Relaxed structures: CaPbSn2O6

In CaPbSn2O6, every Ca atom was replaced by Mg, Sr or Ba. Each began in the structure of CaPbSn2O6, and the atoms and the lattice relaxed within its symmetry.

SrPbSn2O6 (P4/mmm), held on the lattice of CaPbSn2O6, relaxed in PBEsol (VASP):
{"group": "P4/mmm", "cell": {"a": 4.048, "c": 8.1}, "sites": [["O", "1c", 0.5, 0.5, 0], ["O", "1d", 0.5, 0.5, 0.5], ["O", "4i", 0, 0.5, 0.2454], ["Pb", "1b", 0, 0, 0.5], ["Sn", "2h", 0.5, 0.5, 0.2496], ["Sr", "1a", 0, 0, 0]]}
